Computed properties of V4S6TeSe (P1)

This crystal was modelled from Mo2S3Te (Cm; itself made from MoS2 by substitution) by replacing 50% of the Te by Se in an ordered pattern, then replacing Mo by V.

Method
We optimised the atoms and lattice with plane-wave r2SCAN+D3(BJ) in VASP. We then ran TM (VASP) on the result. For comparison we relaxed it with rev-vdW-DF2 (VASP).

Computing times, on virtual CPUs of a shared Intel Xeon server
Method | k-points | One run
r2SCAN+D3(BJ) (VASP) | 6×6×5 | not given
r2SCAN+D3(BJ) (GPAW) | 6×6×5 | 25 min on 8 CPUs
rev-vdW-DF2 (VASP) | 6×6×5 | not given
TM (VASP) | 6×6×5 | not given
HSE06+D3(BJ) (VASP) | 3×3×3 | not given
One run is the wall time to compute the 12-atom cell from scratch, at fixed geometry with those k-points, plus any analysis of its bands, orbitals and charges, which differs between methods.

r2SCAN+D3(BJ) tends to overstate a metal's moments. The formation energy's elemental references include the S8 molecule. TM is Tao and Mo's meta-GGA, which comes from an expansion of the density matrix. The density of states is a broadened average over interpolated bands, and can be 20% or more from the value at the Fermi level itself. The spins were started parallel, and another order may lie lower.

Structure
The crystal is triclinic, P1 (No. 1), with a = 6.466 Å, b = 6.466 Å, c = 6.474 Å, α = 103.8°, β = 90.4°, γ = 120.0°. Its sites are S (0.205, 0.906, 0.226), (0.706, 0.407, 0.227), (0.124, 0.752, 0.751), (0.624, 0.255, 0.753), (0.628, 0.758, 0.771), (0.128, 0.257, 0.762); V (0.005, 0.996, 0.988), (0.498, 0.490, 0.991), (0.493, 0.000, 0.987), (0.996, 0.499, 0.990); Se (0.209, 0.416, 0.255); Te (0.716, 0.928, 0.292).

Properties
Formation energy (eV/atom): r2SCAN+D3(BJ) gives −0.978, rev-vdW-DF2 gives −0.913
Spin moment per atom (μB): r2SCAN+D3(BJ) gives 0.33, rev-vdW-DF2 gives 0.24, TM gives 0.29
Volume per atom (Å³): r2SCAN+D3(BJ) gives 18.76, rev-vdW-DF2 gives 18.24
Density of states within 0.4 eV of E_F (states/eV per atom): r2SCAN+D3(BJ) gives 0.29, rev-vdW-DF2 gives 0.61, TM gives 0.44

It has no band gap in r2SCAN+D3(BJ), and the states at the Fermi level are mainly V d.